Relaxed structures: SnPbSeTe

Biaxial strain was applied to SnPbSeTe in the (001) plane. Positive strain is tensile. Indices refer to the conventional cell of the ordered crystal (P4/nmm). The atoms and the rest of the lattice relaxed, so that the only stress is the imposed one.

SnPbSeTe (P4/nmm), -1.5% biaxial strain in the (001) plane, relaxed in rev-vdW-DF2 (VASP):
{"group": "P4/nmm", "origin": 2, "cell": {"a": 4.36, "c": 12.577}, "sites": [["Pb", "2c", 0.25, 0.25, 0.1197], ["Se", "2c", 0.25, 0.25, 0.871], ["Sn", "2c", 0.25, 0.25, 0.636], ["Te", "2c", 0.25, 0.25, 0.3765]]}

SnPbSeTe (P4/nmm), -1.5% biaxial strain in the (001) plane, relaxed in r2SCAN+rVV10 (VASP):
{"group": "P4/nmm", "origin": 2, "cell": {"a": 4.343, "c": 12.528}, "sites": [["Pb", "2c", 0.25, 0.25, 0.1202], ["Se", "2c", 0.25, 0.25, 0.8695], ["Sn", "2c", 0.25, 0.25, 0.6362], ["Te", "2c", 0.25, 0.25, 0.3755]]}

SnPbSeTe (P4/nmm), -0.75% biaxial strain in the (001) plane, relaxed in rev-vdW-DF2 (VASP):
{"group": "P4/nmm", "origin": 2, "cell": {"a": 4.393, "c": 12.568}, "sites": [["Pb", "2c", 0.25, 0.25, 0.1199], ["Se", "2c", 0.25, 0.25, 0.8711], ["Sn", "2c", 0.25, 0.25, 0.636], ["Te", "2c", 0.25, 0.25, 0.3762]]}

SnPbSeTe (P4/nmm), -0.75% biaxial strain in the (001) plane, relaxed in r2SCAN+rVV10 (VASP):
{"group": "P4/nmm", "origin": 2, "cell": {"a": 4.376, "c": 12.52}, "sites": [["Pb", "2c", 0.25, 0.25, 0.1205], ["Se", "2c", 0.25, 0.25, 0.8698], ["Sn", "2c", 0.25, 0.25, 0.6364], ["Te", "2c", 0.25, 0.25, 0.3752]]}

SnPbSeTe (P4/nmm), +0.75% biaxial strain in the (001) plane, relaxed in rev-vdW-DF2 (VASP):
{"group": "P4/nmm", "origin": 2, "cell": {"a": 4.459, "c": 12.553}, "sites": [["Pb", "2c", 0.25, 0.25, 0.1203], ["Se", "2c", 0.25, 0.25, 0.8714], ["Sn", "2c", 0.25, 0.25, 0.6362], ["Te", "2c", 0.25, 0.25, 0.3755]]}

SnPbSeTe (P4/nmm), +0.75% biaxial strain in the (001) plane, relaxed in r2SCAN+rVV10 (VASP):
{"group": "P4/nmm", "origin": 2, "cell": {"a": 4.442, "c": 12.506}, "sites": [["Pb", "2c", 0.25, 0.25, 0.1213], ["Se", "2c", 0.25, 0.25, 0.8702], ["Sn", "2c", 0.25, 0.25, 0.637], ["Te", "2c", 0.25, 0.25, 0.3748]]}

SnPbSeTe (P4/nmm), +1.5% biaxial strain in the (001) plane, relaxed in rev-vdW-DF2 (VASP):
{"group": "P4/nmm", "origin": 2, "cell": {"a": 4.493, "c": 12.551}, "sites": [["Pb", "2c", 0.25, 0.25, 0.1206], ["Se", "2c", 0.25, 0.25, 0.8715], ["Sn", "2c", 0.25, 0.25, 0.6364], ["Te", "2c", 0.25, 0.25, 0.3753]]}

SnPbSeTe (P4/nmm), +1.5% biaxial strain in the (001) plane, relaxed in r2SCAN+rVV10 (VASP):
{"group": "P4/nmm", "origin": 2, "cell": {"a": 4.475, "c": 12.5}, "sites": [["Pb", "2c", 0.25, 0.25, 0.1217], ["Se", "2c", 0.25, 0.25, 0.8705], ["Sn", "2c", 0.25, 0.25, 0.6374], ["Te", "2c", 0.25, 0.25, 0.3747]]}

SnPbSeTe (P4/nmm), +1.5% biaxial strain in the (001) plane, other dimensions held, relaxed in rev-vdW-DF2 (VASP):
{"group": "P4/nmm", "origin": 2, "cell": {"a": 4.493, "c": 12.56}, "sites": [["Pb", "2c", 0.25, 0.25, 0.1207], ["Se", "2c", 0.25, 0.25, 0.8716], ["Sn", "2c", 0.25, 0.25, 0.6365], ["Te", "2c", 0.25, 0.25, 0.3753]]}

SnPbSeTe (P4/nmm), +1.5% biaxial strain in the (001) plane, other dimensions held, relaxed in r2SCAN+rVV10 (VASP):
{"group": "P4/nmm", "origin": 2, "cell": {"a": 4.475, "c": 12.512}, "sites": [["Pb", "2c", 0.25, 0.25, 0.1216], ["Se", "2c", 0.25, 0.25, 0.8704], ["Sn", "2c", 0.25, 0.25, 0.6375], ["Te", "2c", 0.25, 0.25, 0.3746]]}
